Computed properties of Ba2PbTe5 (I4mm)

Ba2PbTe5 was built from Ba2SnTe5 (Cm) by replacing Sn by Pb.

Method
Structure relaxed by r2SCAN in the program VASP. Also run on that structure: the hybrid HSE06 (VASP). Relaxed separately: PBEsol (VASP) and the machine-learned potential PET-OMat-S.

Computing times, on virtual CPUs of a shared Intel Xeon server
Method | k-points | One run
r2SCAN (VASP) | 7×7×7 | not given
r2SCAN (GPAW) | 7×7×7 | 9.3 min on 8 CPUs
PBEsol (VASP) | 7×7×7 | not given
TASK (VASP) | 7×7×7 | not given
HSE06 (VASP) | 6×6×6 | not given
PET-OMat-S | n/a | under 1 s on 1 CPU
One run is the wall time to compute the 8-atom cell from scratch, at fixed geometry with those k-points, plus any analysis of its bands, orbitals and charges, which differs between methods. HSE06 (VASP) takes its exact exchange from every second k-point along each axis.

An atom moved by 0.9 Å as the cell relaxed, so its bonds may not be those that it was built with. Spin-orbit coupling is left out of the properties listed below, though the crystal holds Pb and Te. The density of states is a broadened average over interpolated bands, and can be 20% or more from the value at the Fermi level itself.

Properties
Property | Method and value
Band gap (eV) | r2SCAN gives 0.25, HSE06 gives 0.45, PBEsol gives 0.00
Formation energy (eV/atom) | r2SCAN gives −1.081, PBEsol gives −0.904, PET-OMat-S gives −0.903
Volume per atom (Å³) | r2SCAN gives 38.05, PBEsol gives 35.61, PET-OMat-S gives 39.25
Bulk modulus (GPa) | PET-OMat-S gives 22
Density of states at E_F (states/eV per atom) | PBEsol gives 0.08

Stability
At 0 K, PET-OMat-S finds no imaginary vibration in a supercell of 64 atoms.

Structure
The crystal is tetragonal, I4mm (No. 107), with a = 8.300 Å, c = 8.837 Å. Its sites are Pb 2a (0, 0, 0.137); Te 8c (0.255, 0.255, 0.481), 2a (0, 0, 0.520); Ba 4b (0, 1/2, 0.233).